Relaxed structures: Al2PAs

In Al2PAs, a fraction x of the Al atoms was replaced by Ga. Every composition used one cell of 12 atoms with 6 of these sites, and the atoms and the lattice relaxed.

Al2PAs (Cm), relaxed in PBEsol:
{"group": "Cm", "cell": {"a": 6.822, "b": 3.939, "c": 6.824, "beta": 109.45}, "sites": [["Al", "2a", 0.0025, 0.5, 0.5075], ["Al", "2a", 0.4976, 0.5, 0.9927], ["As", "2a", 0.1247, 0, 0.3739], ["P", "2a", 0.1253, 0.5, 0.8759]]}

Al2PAs (started in Cm), relaxed in r2SCAN:
{"group": "R3m", "cell": {"a": 3.943, "c": 19.323}, "sites": [["Al", "3a", 0, 0, 0.5024], ["Al", "3a", 0, 0, 0.9977], ["As", "3a", 0, 0, 0.1247], ["P", "3a", 0, 0, 0.6252]]}

Al5GaP3As3 (Cm), relaxed in PBEsol:
{"group": "Cm", "cell": {"a": 6.818, "b": 11.809, "c": 6.82, "beta": 109.45}, "sites": [["Al", "2a", 0.0031, 0.5, 0.5074], ["Al", "4b", 0.0021, 0.1666, 0.5074], ["Al", "4b", 0.4975, 0.1667, 0.9925], ["As", "2a", 0.1251, 0, 0.3746], ["As", "4b", 0.1245, 0.3332, 0.3737], ["Ga", "2a", 0.4979, 0.5, 0.9935], ["P", "2a", 0.1259, 0.5, 0.8759], ["P", "4b", 0.125, 0.1663, 0.8757]]}

AlGa5P3As3 (Cm), relaxed in PBEsol:
{"group": "Cm", "cell": {"a": 6.798, "b": 11.774, "c": 6.802, "beta": 109.44}, "sites": [["Al", "2a", 0.3362, 0.5, 0.5085], ["As", "2a", 0.4582, 0, 0.3742], ["As", "4b", 0.4581, 0.3332, 0.3742], ["Ga", "2a", 0.3311, 0, 0.9928], ["Ga", "4b", 0.3308, 0.3329, 0.9927], ["Ga", "4b", 0.3357, 0.1666, 0.5072], ["P", "2a", 0.4588, 0.5, 0.8766], ["P", "4b", 0.4583, 0.1666, 0.8748]]}

Ga2PAs (Cm), relaxed in PBEsol:
{"group": "Cm", "cell": {"a": 6.792, "b": 3.922, "c": 6.796, "beta": 109.44}, "sites": [["As", "2a", 0.3752, 0.5, 0.6256], ["Ga", "2a", 0.0025, 0, 0.0074], ["Ga", "2a", 0.4974, 0, 0.4922], ["P", "2a", 0.3749, 0, 0.1247]]}
